Relaxed structures: KTe3O6F

In KTe3O6F, one K atom in 4 was replaced by Rb, Sr or Ba. All runs used one cell of 44 atoms, in which the atoms and the lattice relaxed.

KTe3O6F (R-3), relaxed in r2SCAN (our DFT code):
{"group": "R-3", "cell": {"a": 9.462, "c": 14.113}, "sites": [["F", "6c", 0, 0, 0.3433], ["K", "6c", 0, 0, 0.1539], ["O", "18f", 0.0342, 0.4749, 0.6213], ["O", "18f", 0.0364, 0.5705, 0.9204], ["Te", "18f", 0.0179, 0.2649, 0.629]]}

KTe3O6F (R-3), relaxed in PBEsol (our DFT code):
{"group": "R-3", "cell": {"a": 9.477, "c": 13.869}, "sites": [["F", "6c", 0, 0, 0.3464], ["K", "6c", 0, 0, 0.1532], ["O", "18f", 0.035, 0.5697, 0.9177], ["O", "18f", 0.0354, 0.4758, 0.6198], ["Te", "18f", 0.0179, 0.2646, 0.6285]]}

KTe3O6F (R-3), relaxed in SOGGA (VASP):
{"group": "R-3", "cell": {"a": 9.428, "c": 13.829}, "sites": [["F", "6c", 0, 0, 0.3458], ["K", "6c", 0, 0, 0.1524], ["O", "18f", 0.0341, 0.5692, 0.9177], ["O", "18f", 0.035, 0.4762, 0.6193], ["Te", "18f", 0.0181, 0.264, 0.6276]]}

KTe3O6F (R-3), relaxed in r2SCAN+D4+SOC (our DFT code):
{"group": "R-3", "cell": {"a": 9.435, "c": 13.86}, "sites": [["F", "6c", 0, 0, 0.3431], ["K", "6c", 0, 0, 0.1519], ["O", "18f", 0.0348, 0.4752, 0.6204], ["O", "18f", 0.0363, 0.5706, 0.919], ["Te", "18f", 0.0183, 0.2647, 0.6281]]}

KTe3O6F (R-3), relaxed in HSE06 (our DFT code):
{"group": "R-3", "cell": {"a": 9.47, "c": 14.537}, "sites": [["F", "6c", 0, 0, 0.3463], ["K", "6c", 0, 0, 0.1577], ["O", "18f", 0.0329, 0.4738, 0.624], ["O", "18f", 0.0382, 0.57, 0.9232], ["Te", "18f", 0.0172, 0.2652, 0.631]]}

Rb substituting for K in KTe3O6F (R-3), 1 in 4, relaxed in r2SCAN (our DFT code):
{"group": "R3", "cell": {"a": 9.472, "c": 28.514}, "sites": [["F", "3a", 0, 0, 0.173], ["F", "3a", 0, 0, 0.3269], ["F", "3a", 0, 0, 0.6715], ["F", "3a", 0, 0, 0.8291], ["K", "3a", 0, 0, 0.4213], ["K", "3a", 0, 0, 0.5768], ["K", "3a", 0, 0, 0.9227], ["O", "9b", 0.0279, 0.4708, 0.6885], ["O", "9b", 0.0346, 0.4756, 0.1902], ["O", "9b", 0.0357, 0.5703, 0.0385], ["O", "9b", 0.0362, 0.5708, 0.5403], ["O", "9b", 0.1298, 0.3661, 0.7948], ["O", "9b", 0.135, 0.3726, 0.2931], ["O", "9b", 0.1412, 0.7745, 0.1447], ["O", "9b", 0.1435, 0.7729, 0.6443], ["Rb", "3a", 0, 0, 0.0748], ["Te", "9b", 0.0161, 0.2632, 0.6847], ["Te", "9b", 0.0179, 0.2656, 0.186], ["Te", "9b", 0.0858, 0.6847, 0.9805], ["Te", "9b", 0.0864, 0.6848, 0.4823]]}

Rb substituting for K in KTe3O6F (R-3), 1 in 4, relaxed in PBEsol (our DFT code):
{"group": "R3", "cell": {"a": 9.486, "c": 28.011}, "sites": [["F", "3a", 0, 0, 0.1723], ["F", "3a", 0, 0, 0.3272], ["F", "3a", 0, 0, 0.6745], ["F", "3a", 0, 0, 0.8253], ["K", "3a", 0, 0, 0.0768], ["K", "3a", 0, 0, 0.4236], ["K", "3a", 0, 0, 0.5783], ["O", "9b", 0.0313, 0.4625, 0.5398], ["O", "9b", 0.0344, 0.5591, 0.1895], ["O", "9b", 0.0377, 0.4678, 0.0416], ["O", "9b", 0.0384, 0.5607, 0.6898], ["O", "9b", 0.1313, 0.7637, 0.2935], ["O", "9b", 0.1315, 0.7634, 0.7917], ["O", "9b", 0.1383, 0.3625, 0.644], ["O", "9b", 0.1432, 0.3691, 0.1424], ["Rb", "3a", 0, 0, 0.9253], ["Te", "9b", 0.0179, 0.7527, 0.6865], ["Te", "9b", 0.0181, 0.7534, 0.1847], ["Te", "9b", 0.086, 0.4013, 0.4804], ["Te", "9b", 0.0866, 0.4037, 0.9817]]}

Rb substituting for K in KTe3O6F (R-3), 1 in 4, relaxed in SOGGA (VASP):
{"group": "R3", "cell": {"a": 9.439, "c": 27.922}, "sites": [["F", "3a", 0, 0, 0.1745], ["F", "3a", 0, 0, 0.3256], ["F", "3a", 0, 0, 0.6726], ["F", "3a", 0, 0, 0.8278], ["K", "3a", 0, 0, 0.4221], ["K", "3a", 0, 0, 0.576], ["K", "3a", 0, 0, 0.9235], ["O", "9b", 0.0284, 0.4718, 0.6896], ["O", "9b", 0.0336, 0.5693, 0.0399], ["O", "9b", 0.0342, 0.5696, 0.5416], ["O", "9b", 0.0351, 0.4767, 0.1911], ["O", "9b", 0.129, 0.3641, 0.7935], ["O", "9b", 0.1343, 0.3705, 0.2918], ["O", "9b", 0.1424, 0.775, 0.1437], ["O", "9b", 0.1448, 0.7735, 0.6434], ["Rb", "3a", 0, 0, 0.0744], ["Te", "9b", 0.0164, 0.2624, 0.6854], ["Te", "9b", 0.018, 0.2647, 0.1867], ["Te", "9b", 0.0867, 0.6846, 0.9798], ["Te", "9b", 0.0874, 0.6849, 0.4815]]}

Rb substituting for K in KTe3O6F (R-3), 1 in 4, relaxed in r2SCAN+D4+SOC (our DFT code):
{"group": "R3", "cell": {"a": 9.45, "c": 27.938}, "sites": [["F", "3a", 0, 0, 0.1731], ["F", "3a", 0, 0, 0.3271], ["F", "3a", 0, 0, 0.6715], ["F", "3a", 0, 0, 0.8288], ["K", "3a", 0, 0, 0.4224], ["K", "3a", 0, 0, 0.5758], ["K", "3a", 0, 0, 0.9236], ["O", "9b", 0.0273, 0.4703, 0.6891], ["O", "9b", 0.035, 0.4758, 0.1905], ["O", "9b", 0.0355, 0.5705, 0.0394], ["O", "9b", 0.0365, 0.5711, 0.5409], ["O", "9b", 0.1297, 0.3662, 0.794], ["O", "9b", 0.1352, 0.373, 0.2925], ["O", "9b", 0.1415, 0.7743, 0.1442], ["O", "9b", 0.1441, 0.7724, 0.6442], ["Rb", "3a", 0, 0, 0.0737], ["Te", "9b", 0.0161, 0.2628, 0.6854], ["Te", "9b", 0.0181, 0.2655, 0.1864], ["Te", "9b", 0.0862, 0.685, 0.9801], ["Te", "9b", 0.0868, 0.685, 0.4816]]}

Rb substituting for K in KTe3O6F (R-3), 1 in 4, relaxed in HSE06 (our DFT code):
{"group": "R3", "cell": {"a": 9.477, "c": 29.44}, "sites": [["F", "3a", 0, 0, 0.1718], ["F", "3a", 0, 0, 0.3272], ["F", "3a", 0, 0, 0.6746], ["F", "3a", 0, 0, 0.8256], ["K", "3a", 0, 0, 0.0789], ["K", "3a", 0, 0, 0.4214], ["K", "3a", 0, 0, 0.5808], ["O", "9b", 0.032, 0.5586, 0.187], ["O", "9b", 0.0345, 0.5596, 0.6882], ["O", "9b", 0.0347, 0.4657, 0.5367], ["O", "9b", 0.0406, 0.4703, 0.039], ["O", "9b", 0.1342, 0.763, 0.7942], ["O", "9b", 0.135, 0.7635, 0.2965], ["O", "9b", 0.1378, 0.3621, 0.6466], ["O", "9b", 0.1411, 0.3668, 0.1442], ["Rb", "3a", 0, 0, 0.9232], ["Te", "9b", 0.0171, 0.7516, 0.6854], ["Te", "9b", 0.0175, 0.7523, 0.183], ["Te", "9b", 0.085, 0.401, 0.4814], ["Te", "9b", 0.0853, 0.4027, 0.9832]]}

Sr substituting for K in KTe3O6F (R-3), 1 in 4, relaxed in r2SCAN (our DFT code):
{"group": "R3", "cell": {"a": 9.507, "c": 27.628}, "sites": [["F", "3a", 0, 0, 0.1727], ["F", "3a", 0, 0, 0.33], ["F", "3a", 0, 0, 0.6693], ["F", "3a", 0, 0, 0.8309], ["K", "3a", 0, 0, 0.0764], ["K", "3a", 0, 0, 0.424], ["K", "3a", 0, 0, 0.5731], ["O", "9b", 0.0265, 0.5569, 0.6894], ["O", "9b", 0.0296, 0.4618, 0.0391], ["O", "9b", 0.0305, 0.5591, 0.1902], ["O", "9b", 0.0519, 0.4762, 0.5422], ["O", "9b", 0.135, 0.7618, 0.2909], ["O", "9b", 0.1387, 0.7659, 0.7946], ["O", "9b", 0.1409, 0.3667, 0.1466], ["O", "9b", 0.1495, 0.3843, 0.6424], ["Sr", "3a", 0, 0, 0.9201], ["Te", "9b", 0.0169, 0.7544, 0.6843], ["Te", "9b", 0.0175, 0.7544, 0.1876], ["Te", "9b", 0.0867, 0.4027, 0.481], ["Te", "9b", 0.0889, 0.4023, 0.9797]]}

Sr substituting for K in KTe3O6F (R-3), 1 in 4, relaxed in PBEsol (our DFT code):
{"group": "R3", "cell": {"a": 9.526, "c": 27.035}, "sites": [["F", "3a", 0, 0, 0.1709], ["F", "3a", 0, 0, 0.3292], ["F", "3a", 0, 0, 0.6726], ["F", "3a", 0, 0, 0.8244], ["K", "3a", 0, 0, 0.4279], ["K", "3a", 0, 0, 0.5759], ["K", "3a", 0, 0, 0.9237], ["O", "9b", 0.0351, 0.4753, 0.1871], ["O", "9b", 0.0391, 0.5701, 0.044], ["O", "9b", 0.0393, 0.5669, 0.5403], ["O", "9b", 0.053, 0.4848, 0.6913], ["O", "9b", 0.1278, 0.3618, 0.2928], ["O", "9b", 0.1367, 0.7761, 0.6432], ["O", "9b", 0.1391, 0.7747, 0.1426], ["O", "9b", 0.1445, 0.3856, 0.7897], ["Sr", "3a", 0, 0, 0.0796], ["Te", "9b", 0.0173, 0.2637, 0.1863], ["Te", "9b", 0.02, 0.2645, 0.6874], ["Te", "9b", 0.0872, 0.6834, 0.4785], ["Te", "9b", 0.0884, 0.6839, 0.982]]}

Sr substituting for K in KTe3O6F (R-3), 1 in 4, relaxed in SOGGA (VASP):
{"group": "R3", "cell": {"a": 9.475, "c": 26.931}, "sites": [["F", "3a", 0, 0, 0.1708], ["F", "3a", 0, 0, 0.3295], ["F", "3a", 0, 0, 0.6724], ["F", "3a", 0, 0, 0.8251], ["K", "3a", 0, 0, 0.4285], ["K", "3a", 0, 0, 0.5754], ["K", "3a", 0, 0, 0.9244], ["O", "9b", 0.0356, 0.4761, 0.1872], ["O", "9b", 0.0387, 0.5666, 0.5404], ["O", "9b", 0.0388, 0.5697, 0.0439], ["O", "9b", 0.052, 0.4848, 0.6914], ["O", "9b", 0.128, 0.3618, 0.2927], ["O", "9b", 0.1373, 0.7766, 0.6432], ["O", "9b", 0.1389, 0.7759, 0.1422], ["O", "9b", 0.1438, 0.3844, 0.7897], ["Sr", "3a", 0, 0, 0.079], ["Te", "9b", 0.0178, 0.2634, 0.1868], ["Te", "9b", 0.0196, 0.2634, 0.6879], ["Te", "9b", 0.088, 0.6833, 0.4781], ["Te", "9b", 0.0893, 0.6843, 0.9815]]}

Ba substituting for K in KTe3O6F (R-3), 1 in 4, relaxed in r2SCAN (our DFT code):
{"group": "R3", "cell": {"a": 9.535, "c": 27.878}, "sites": [["Ba", "3a", 0, 0, 0.0749], ["F", "3a", 0, 0, 0.1695], ["F", "3a", 0, 0, 0.3283], ["F", "3a", 0, 0, 0.6697], ["F", "3a", 0, 0, 0.8273], ["K", "3a", 0, 0, 0.4243], ["K", "3a", 0, 0, 0.5754], ["K", "3a", 0, 0, 0.9223], ["O", "9b", 0.0338, 0.4749, 0.188], ["O", "9b", 0.0343, 0.4719, 0.6906], ["O", "9b", 0.0397, 0.5686, 0.5393], ["O", "9b", 0.04, 0.5718, 0.0409], ["O", "9b", 0.1354, 0.37, 0.2936], ["O", "9b", 0.1371, 0.3774, 0.7923], ["O", "9b", 0.1374, 0.7752, 0.1437], ["O", "9b", 0.1429, 0.7719, 0.647], ["Te", "9b", 0.0136, 0.2588, 0.6866], ["Te", "9b", 0.0169, 0.2647, 0.1859], ["Te", "9b", 0.0875, 0.6856, 0.9815], ["Te", "9b", 0.0878, 0.6847, 0.4803]]}

Ba substituting for K in KTe3O6F (R-3), 1 in 4, relaxed in PBEsol (our DFT code):
{"group": "R3", "cell": {"a": 9.558, "c": 27.238}, "sites": [["Ba", "3a", 0, 0, 0.9253], ["F", "3a", 0, 0, 0.1754], ["F", "3a", 0, 0, 0.3277], ["F", "3a", 0, 0, 0.6737], ["F", "3a", 0, 0, 0.8286], ["K", "3a", 0, 0, 0.0775], ["K", "3a", 0, 0, 0.4249], ["K", "3a", 0, 0, 0.5747], ["O", "9b", 0.0291, 0.5577, 0.1903], ["O", "9b", 0.0361, 0.4688, 0.0412], ["O", "9b", 0.0386, 0.5618, 0.6869], ["O", "9b", 0.0444, 0.4718, 0.5425], ["O", "9b", 0.1357, 0.7625, 0.2908], ["O", "9b", 0.1384, 0.7653, 0.7925], ["O", "9b", 0.1404, 0.37, 0.6424], ["O", "9b", 0.1426, 0.3689, 0.1451], ["Te", "9b", 0.0173, 0.7542, 0.187], ["Te", "9b", 0.0185, 0.7545, 0.6855], ["Te", "9b", 0.0858, 0.4021, 0.4802], ["Te", "9b", 0.0883, 0.4075, 0.9796]]}

Ba substituting for K in KTe3O6F (R-3), 1 in 4, relaxed in SOGGA (VASP):
{"group": "R3", "cell": {"a": 9.509, "c": 27.099}, "sites": [["Ba", "3a", 0, 0, 0.926], ["F", "3a", 0, 0, 0.1751], ["F", "3a", 0, 0, 0.3281], ["F", "3a", 0, 0, 0.6735], ["F", "3a", 0, 0, 0.8289], ["K", "3a", 0, 0, 0.077], ["K", "3a", 0, 0, 0.4255], ["K", "3a", 0, 0, 0.5741], ["O", "9b", 0.0284, 0.5568, 0.1906], ["O", "9b", 0.036, 0.4691, 0.0412], ["O", "9b", 0.0388, 0.5613, 0.6868], ["O", "9b", 0.0438, 0.4718, 0.5427], ["O", "9b", 0.1356, 0.7626, 0.2906], ["O", "9b", 0.1381, 0.7656, 0.7925], ["O", "9b", 0.1403, 0.369, 0.6421], ["O", "9b", 0.143, 0.3687, 0.145], ["Te", "9b", 0.0172, 0.7548, 0.1876], ["Te", "9b", 0.0188, 0.7552, 0.686], ["Te", "9b", 0.0866, 0.4028, 0.4798], ["Te", "9b", 0.0891, 0.4083, 0.979]]}

Ba substituting for K in KTe3O6F (R-3), 1 in 4, relaxed in r2SCAN+D4+SOC (our DFT code):
{"group": "R3", "cell": {"a": 9.512, "c": 27.397}, "sites": [["Ba", "3a", 0, 0, 0.0735], ["F", "3a", 0, 0, 0.1696], ["F", "3a", 0, 0, 0.3277], ["F", "3a", 0, 0, 0.6695], ["F", "3a", 0, 0, 0.8272], ["K", "3a", 0, 0, 0.4249], ["K", "3a", 0, 0, 0.5741], ["K", "3a", 0, 0, 0.923], ["O", "9b", 0.0331, 0.471, 0.6908], ["O", "9b", 0.034, 0.4748, 0.1885], ["O", "9b", 0.04, 0.5691, 0.5401], ["O", "9b", 0.0404, 0.5722, 0.0413], ["O", "9b", 0.1362, 0.3711, 0.2927], ["O", "9b", 0.1371, 0.3773, 0.7918], ["O", "9b", 0.1381, 0.7748, 0.1436], ["O", "9b", 0.1441, 0.7709, 0.647], ["Te", "9b", 0.0131, 0.258, 0.687], ["Te", "9b", 0.0171, 0.2644, 0.1866], ["Te", "9b", 0.088, 0.6862, 0.9807], ["Te", "9b", 0.0881, 0.6851, 0.4799]]}
